Relaxed structures from a DFT study of Zr on Zn's site in ZnO (P63mc)

They can include metastable forms and reference structures, such as a clean host or a free molecule. Learned potentials proposed many of the starting structures, and made any amorphous part.

A periodic cell (O36Zn35Zr, charge +2), relaxed in r2SCAN:
72
Lattice="9.7064 0 0 4.8532 8.406 0 0 0 10.4233" pbc="T T T"
Zn 3.33 1.898 0.017
Zn 6.401 1.898 0.016
Zn 8.048 4.739 0.018
Zn 11.398 4.733 0.018
Zn 6.514 7.396 0.017
Zn 12.931 7.393 0.017
Zn 9.725 7.48 0.009
O 9.702 1.861 1.935
O 4.851 4.667 1.949
O 3.217 1.861 1.971
O 6.484 1.862 1.97
O 8.097 4.652 1.972
O 11.311 4.65 1.972
O 6.463 7.482 1.97
O 9.705 7.466 1.97
O 12.946 7.482 1.97
Zn 4.849 0.923 2.611
Zn 3.244 3.737 2.612
Zn 6.454 3.737 2.613
Zn 4.849 6.52 2.613
Zn 8.088 6.533 2.613
Zn 11.317 6.532 2.61
Zn 1.667 0.897 2.689
Zn 8.026 0.895 2.692
Zn 9.702 3.79 2.692
O 4.867 0.943 4.571
O 1.616 0.95 4.629
O 8.115 0.95 4.63
O 3.252 3.746 4.573
O 6.483 3.747 4.574
O 9.719 3.726 4.633
O 4.868 6.545 4.573
O 8.102 6.546 4.574
O 11.34 6.545 4.571
Zn 3.268 1.89 5.201
Zn 6.467 1.891 5.204
Zn 4.868 4.681 5.205
Zn 8.084 4.689 5.206
Zn 11.36 4.688 5.203
Zn 6.485 7.46 5.205
Zn 9.724 7.481 5.191
Zn 12.959 7.458 5.202
Zn 9.72 1.874 5.288
O 3.244 1.873 7.18
O 6.453 1.874 7.183
O 4.851 4.665 7.182
O 8.072 4.67 7.187
O 11.336 4.669 7.184
O 12.941 7.448 7.182
O 6.467 7.451 7.185
O 9.705 7.466 7.167
O 9.701 1.859 7.328
Zn 1.672 0.896 7.72
Zn 8.023 0.892 7.718
Zn 9.703 3.791 7.717
Zn 4.847 0.915 7.789
Zn 3.243 3.735 7.803
Zn 6.455 3.735 7.805
Zn 4.849 6.52 7.803
Zn 8.096 6.537 7.789
Zn 11.309 6.535 7.79
O 1.654 0.932 9.79
O 4.864 0.925 9.769
O 8.069 0.921 9.788
O 3.241 3.736 9.786
O 6.501 3.736 9.788
O 9.725 3.765 9.79
O 11.323 6.548 9.77
O 4.869 6.563 9.787
O 8.12 6.552 9.768
Zr 9.713 1.872 10.367
Zn 4.871 4.68 10.405

A periodic cell (O70Zn69Zr, charge +2), relaxed in r2SCAN:
140
Lattice="9.7064 5.604 -5.2116 3.2355 11.208 5.2116 11.3242 -2.802 5.2116" pbc="T T T"
O 9.704 7.468 -3.297
O 8.101 4.68 -3.248
O 11.31 4.686 -3.237
Zn 6.471 3.728 -2.609
Zn 9.707 3.725 -2.585
Zn 8.023 6.498 -2.544
Zn 11.382 6.505 -2.537
O 1.644 0.912 -0.627
O 6.47 3.738 -0.638
O 9.702 3.747 -0.619
O 12.927 3.743 -0.626
O 16.145 3.722 -0.645
O 8.096 6.541 -0.614
O 11.324 6.549 -0.605
O 14.558 6.55 -0.627
O 9.718 9.331 -0.605
O 12.951 9.343 -0.614
O 11.337 12.13 -0.628
Zn 3.345 1.889 0.013
Zn 6.488 1.876 0.001
Zn 9.695 1.88 0.001
Zn 12.954 1.88 -0.002
Zn 4.866 4.675 0
Zn 8.081 4.662 0.02
Zn 11.319 4.67 0.022
Zn 14.537 4.685 -0.008
Zn 17.675 4.69 0.013
Zn 6.461 7.467 0.019
Zn 9.706 7.47 0.039
Zn 12.955 7.488 0.033
Zn 16.165 7.488 0.018
Zn 8.089 10.267 0.022
Zn 11.346 10.274 0.034
Zn 14.566 10.275 0.041
Zn 12.952 13.053 0.017
O 4.829 -0.923 1.977
O 3.213 1.873 1.967
O 6.456 1.875 1.978
O 9.682 1.881 1.992
O 12.963 1.883 1.988
O 16.193 1.875 1.967
O 1.613 4.643 1.967
O 4.843 4.662 1.971
O 8.072 4.669 1.986
O 11.32 4.672 1.991
O 14.571 4.679 1.968
O 17.811 4.671 1.966
O 19.421 7.448 1.974
O 6.463 7.456 1.986
O 9.702 7.468 2
O 12.945 7.48 2.003
O 16.186 7.475 1.993
O 8.09 10.268 1.991
O 11.334 10.271 2.004
O 14.56 10.273 2.017
O 17.787 10.26 1.997
O 9.721 13.08 1.967
O 12.951 13.08 1.992
O 16.164 13.072 1.998
Zn 11.323 1.007 2.507
Zn 4.851 0.938 2.61
Zn 8.062 0.942 2.602
Zn 14.583 0.945 2.594
Zn 3.247 3.74 2.634
Zn 6.457 3.74 2.623
Zn 16.171 3.737 2.604
Zn 9.692 3.759 2.609
Zn 12.952 3.763 2.596
Zn 4.853 6.52 2.624
Zn 8.083 6.533 2.616
Zn 11.327 6.543 2.615
Zn 14.563 6.542 2.61
Zn 17.787 6.54 2.627
Zn 6.486 9.313 2.61
Zn 9.714 9.338 2.615
Zn 16.17 9.338 2.648
Zn 19.404 9.337 2.612
Zn 8.119 12.135 2.595
Zn 11.331 12.142 2.61
Zn 14.557 12.134 2.648
Zn 17.785 12.132 2.607
Zn 16.174 14.934 2.613
Zn 21.032 6.601 2.674
Zn 12.947 9.341 2.653
O 9.672 -1.89 4.585
O 8.096 0.929 4.589
O 14.55 0.924 4.577
O 11.322 0.964 4.584
O 6.469 3.739 4.597
O 16.18 3.731 4.575
O 9.703 3.763 4.586
O 12.946 3.759 4.574
O 4.858 6.531 4.597
O 8.092 6.538 4.591
O 11.33 6.543 4.592
O 14.566 6.536 4.588
O 17.804 6.527 4.593
O 3.237 9.344 4.589
O 6.496 9.319 4.586
O 9.717 9.339 4.592
O 12.96 9.349 4.646
O 16.172 9.339 4.642
O 19.415 9.321 4.585
O 8.113 12.13 4.573
O 11.328 12.147 4.588
O 14.558 12.135 4.642
O 17.787 12.135 4.587
O 21.005 12.118 4.564
Zr 11.322 -0.935 5.134
Zn 13.018 1.948 5.225
Zn 9.632 1.953 5.232
Zn 8.071 4.687 5.231
Zn 11.326 4.686 5.214
Zn 14.576 4.679 5.214
Zn 6.48 7.445 5.232
Zn 9.707 7.47 5.208
Zn 12.949 7.461 5.206
Zn 16.183 7.453 5.212
Zn 4.892 10.162 5.233
Zn 21.036 10.243 5.203
Zn 8.107 10.264 5.215
Zn 11.32 10.285 5.207
Zn 17.814 10.274 5.208
Zn 22.607 12.958 5.222
Zn 19.399 13.065 5.201
Zn 14.568 10.277 5.273
O 11.324 4.64 7.188
O 14.561 4.649 7.191
O 12.936 7.441 7.2
O 16.178 7.441 7.203
O 9.694 7.463 7.188
O 11.296 10.281 7.201
O 17.819 10.282 7.198
O 14.559 10.272 7.341
Zn 12.874 9.299 7.717
Zn 16.242 9.298 7.717
Zn 12.947 3.726 7.821
Zn 11.297 6.509 7.795
Zn 14.555 6.507 7.813
Zn 9.669 9.327 7.797

A periodic cell (O36Zn35Zr, charge +2), relaxed in HSE06:
72
Lattice="9.7064 0 0 4.8532 8.406 0 0 0 10.4233" pbc="T T T"
Zn 3.326 1.895 0.019
Zn 6.392 1.893 0.018
Zn 8.037 4.735 0.018
Zn 11.393 4.731 0.018
Zn 6.504 7.39 0.018
Zn 12.925 7.388 0.018
Zn 9.715 7.475 0.005
O 9.71 1.867 1.917
O 3.225 1.865 1.973
O 6.488 1.865 1.972
O 4.858 4.67 1.953
O 8.103 4.659 1.971
O 11.319 4.658 1.972
O 6.471 7.485 1.971
O 9.71 7.471 1.969
O 12.95 7.484 1.972
Zn 4.855 0.927 2.611
Zn 3.251 3.742 2.611
Zn 6.463 3.742 2.611
Zn 4.857 6.524 2.611
Zn 8.098 6.54 2.611
Zn 11.321 6.538 2.611
Zn 1.678 0.9 2.683
Zn 8.031 0.898 2.684
Zn 9.709 3.8 2.684
O 1.61 0.944 4.625
O 4.86 0.937 4.574
O 8.108 0.944 4.626
O 3.246 3.741 4.575
O 6.476 3.741 4.575
O 9.713 3.722 4.626
O 4.861 6.538 4.575
O 8.096 6.54 4.574
O 11.332 6.54 4.574
Zn 3.261 1.885 5.202
Zn 6.46 1.886 5.202
Zn 4.862 4.674 5.209
Zn 8.076 4.683 5.203
Zn 11.353 4.682 5.202
Zn 6.477 7.453 5.203
Zn 9.715 7.476 5.195
Zn 12.952 7.451 5.202
Zn 9.713 1.87 5.277
O 3.249 1.876 7.185
O 6.463 1.877 7.185
O 4.858 4.67 7.19
O 8.081 4.674 7.186
O 11.34 4.673 7.185
O 6.474 7.458 7.186
O 9.711 7.472 7.173
O 12.948 7.456 7.185
O 9.708 1.866 7.327
Zn 1.677 0.902 7.71
Zn 8.034 0.899 7.709
Zn 9.71 3.797 7.709
Zn 4.855 0.923 7.788
Zn 3.249 3.74 7.803
Zn 6.465 3.74 7.803
Zn 4.857 6.527 7.803
Zn 8.102 6.542 7.787
Zn 11.318 6.54 7.788
O 1.64 0.931 9.794
O 4.858 0.923 9.775
O 8.074 0.924 9.794
O 3.233 3.732 9.793
O 6.493 3.731 9.793
O 9.716 3.75 9.794
O 8.108 6.546 9.773
O 11.319 6.544 9.775
O 4.862 6.557 9.793
Zr 9.709 1.866 10.363
Zn 4.863 4.674 10.408

A periodic cell (O36Zn35Zr, charge +1, net moment 1 μB), relaxed in HSE06:
72
Lattice="9.7064 0 0 4.8532 8.406 0 0 0 10.4233" pbc="T T T"
Zn 3.325 1.895 0.02
Zn 6.391 1.894 0.02
Zn 8.035 4.734 0.019
Zn 11.392 4.729 0.019
Zn 6.502 7.388 0.019
Zn 12.926 7.388 0.019
Zn 9.714 7.474 0.008
O 9.71 1.867 1.913
O 3.227 1.866 1.975
O 6.489 1.866 1.974
O 4.859 4.671 1.954
O 8.104 4.66 1.973
O 11.32 4.659 1.974
O 6.473 7.486 1.972
O 9.712 7.473 1.972
O 12.951 7.485 1.974
Zn 4.856 0.928 2.612
Zn 3.251 3.743 2.61
Zn 6.464 3.742 2.61
Zn 4.858 6.525 2.61
Zn 8.098 6.54 2.612
Zn 11.323 6.539 2.611
Zn 1.677 0.901 2.681
Zn 8.034 0.9 2.683
Zn 9.71 3.799 2.682
O 1.608 0.944 4.625
O 4.859 0.936 4.576
O 8.108 0.943 4.626
O 3.245 3.74 4.575
O 6.475 3.74 4.575
O 9.712 3.72 4.626
O 4.86 6.537 4.575
O 8.095 6.54 4.576
O 11.33 6.539 4.575
Zn 3.259 1.884 5.201
Zn 6.46 1.884 5.202
Zn 4.861 4.673 5.207
Zn 8.076 4.681 5.202
Zn 11.351 4.68 5.202
Zn 6.476 7.453 5.202
Zn 9.714 7.475 5.196
Zn 12.951 7.452 5.202
Zn 9.712 1.869 5.28
O 3.251 1.877 7.183
O 6.464 1.877 7.184
O 4.859 4.671 7.186
O 8.082 4.676 7.185
O 11.341 4.675 7.184
O 6.475 7.458 7.184
O 9.712 7.473 7.173
O 12.948 7.457 7.185
O 9.71 1.866 7.328
Zn 1.677 0.902 7.71
Zn 8.036 0.901 7.711
Zn 9.711 3.797 7.71
Zn 4.856 0.924 7.789
Zn 3.25 3.741 7.803
Zn 6.466 3.742 7.804
Zn 4.858 6.527 7.803
Zn 8.102 6.542 7.788
Zn 11.319 6.541 7.79
O 1.641 0.929 9.792
O 4.857 0.922 9.775
O 8.075 0.926 9.795
O 3.231 3.732 9.79
O 6.491 3.731 9.791
O 9.714 3.748 9.793
O 8.109 6.546 9.772
O 11.317 6.543 9.775
O 4.86 6.556 9.791
Zr 9.711 1.864 10.36
Zn 4.861 4.674 10.408

A periodic cell (O36Zn35Zr, charge +2), relaxed in DD-RSH-CAM:
72
Lattice="9.7064 0 0 4.8532 8.406 0 0 0 10.4233" pbc="T T T"
Zn 3.324 1.893 0.018
Zn 6.393 1.892 0.017
Zn 8.036 4.733 0.017
Zn 11.391 4.73 0.017
Zn 6.502 7.39 0.017
Zn 12.925 7.389 0.017
Zn 9.713 7.474 0.003
O 9.711 1.868 1.91
O 3.227 1.865 1.973
O 6.487 1.865 1.972
O 4.858 4.67 1.954
O 8.103 4.661 1.972
O 11.32 4.66 1.972
O 6.473 7.484 1.971
O 9.711 7.472 1.969
O 12.95 7.483 1.972
Zn 4.856 0.926 2.612
Zn 3.251 3.742 2.611
Zn 6.464 3.742 2.61
Zn 4.858 6.526 2.61
Zn 8.099 6.541 2.612
Zn 11.321 6.54 2.611
Zn 1.68 0.899 2.679
Zn 8.031 0.898 2.68
Zn 9.71 3.803 2.679
O 1.611 0.943 4.624
O 4.859 0.937 4.575
O 8.107 0.942 4.624
O 3.245 3.74 4.576
O 6.475 3.74 4.576
O 9.713 3.723 4.624
O 4.86 6.537 4.576
O 8.095 6.539 4.576
O 11.331 6.539 4.575
Zn 3.26 1.884 5.202
Zn 6.459 1.885 5.202
Zn 4.861 4.673 5.209
Zn 8.075 4.681 5.203
Zn 11.352 4.681 5.202
Zn 6.476 7.452 5.202
Zn 9.714 7.475 5.197
Zn 12.951 7.451 5.202
Zn 9.712 1.869 5.269
O 3.249 1.875 7.186
O 6.465 1.875 7.186
O 4.859 4.67 7.192
O 8.084 4.674 7.187
O 11.339 4.673 7.186
O 6.475 7.461 7.187
O 9.712 7.472 7.177
O 12.947 7.459 7.186
O 9.709 1.867 7.322
Zn 1.674 0.904 7.708
Zn 8.038 0.902 7.708
Zn 9.711 3.795 7.708
Zn 4.856 0.925 7.789
Zn 3.249 3.74 7.802
Zn 6.467 3.74 7.802
Zn 4.858 6.529 7.802
Zn 8.101 6.542 7.788
Zn 11.32 6.541 7.789
O 1.632 0.934 9.796
O 4.858 0.924 9.779
O 8.083 0.929 9.797
O 3.231 3.731 9.795
O 6.492 3.73 9.796
O 9.715 3.742 9.797
O 8.106 6.545 9.778
O 11.32 6.543 9.779
O 4.861 6.556 9.796
Zr 9.71 1.867 10.365
Zn 4.862 4.673 10.408

A periodic cell (O36Zn35Zr, charge +1, net moment 1 μB), relaxed in DD-RSH-CAM:
72
Lattice="9.7064 0 0 4.8532 8.406 0 0 0 10.4233" pbc="T T T"
Zn 3.323 1.894 0.019
Zn 6.393 1.893 0.019
Zn 8.034 4.731 0.018
Zn 11.39 4.727 0.018
Zn 6.5 7.389 0.018
Zn 12.926 7.389 0.018
Zn 9.713 7.473 0.006
O 9.711 1.868 1.907
O 3.229 1.866 1.975
O 6.487 1.866 1.974
O 4.859 4.671 1.956
O 8.103 4.663 1.974
O 11.321 4.662 1.974
O 6.474 7.484 1.973
O 9.712 7.473 1.972
O 12.95 7.484 1.974
Zn 4.857 0.928 2.612
Zn 3.251 3.743 2.61
Zn 6.466 3.742 2.61
Zn 4.858 6.527 2.609
Zn 8.1 6.541 2.612
Zn 11.323 6.54 2.612
Zn 1.68 0.901 2.677
Zn 8.033 0.9 2.678
Zn 9.711 3.802 2.678
O 1.609 0.942 4.623
O 4.858 0.935 4.577
O 8.106 0.941 4.624
O 3.244 3.739 4.577
O 6.474 3.739 4.577
O 9.712 3.721 4.624
O 4.859 6.536 4.576
O 8.094 6.539 4.578
O 11.33 6.538 4.577
Zn 3.258 1.883 5.2
Zn 6.46 1.883 5.202
Zn 4.86 4.672 5.208
Zn 8.076 4.68 5.202
Zn 11.35 4.679 5.202
Zn 6.475 7.452 5.201
Zn 9.713 7.474 5.197
Zn 12.95 7.451 5.202
Zn 9.711 1.869 5.271
O 3.251 1.876 7.183
O 6.466 1.876 7.185
O 4.859 4.671 7.189
O 8.084 4.676 7.185
O 11.34 4.675 7.185
O 6.477 7.46 7.185
O 9.713 7.473 7.177
O 12.947 7.46 7.186
O 9.711 1.867 7.322
Zn 1.675 0.904 7.709
Zn 8.04 0.904 7.71
Zn 9.711 3.794 7.709
Zn 4.857 0.926 7.79
Zn 3.249 3.741 7.803
Zn 6.468 3.741 7.803
Zn 4.858 6.529 7.803
Zn 8.102 6.542 7.789
Zn 11.321 6.541 7.791
O 1.633 0.932 9.794
O 4.857 0.922 9.778
O 8.084 0.931 9.797
O 3.23 3.731 9.793
O 6.489 3.73 9.794
O 9.712 3.739 9.796
O 8.106 6.545 9.776
O 11.318 6.543 9.778
O 4.859 6.555 9.793
Zr 9.712 1.865 10.363
Zn 4.86 4.673 10.409
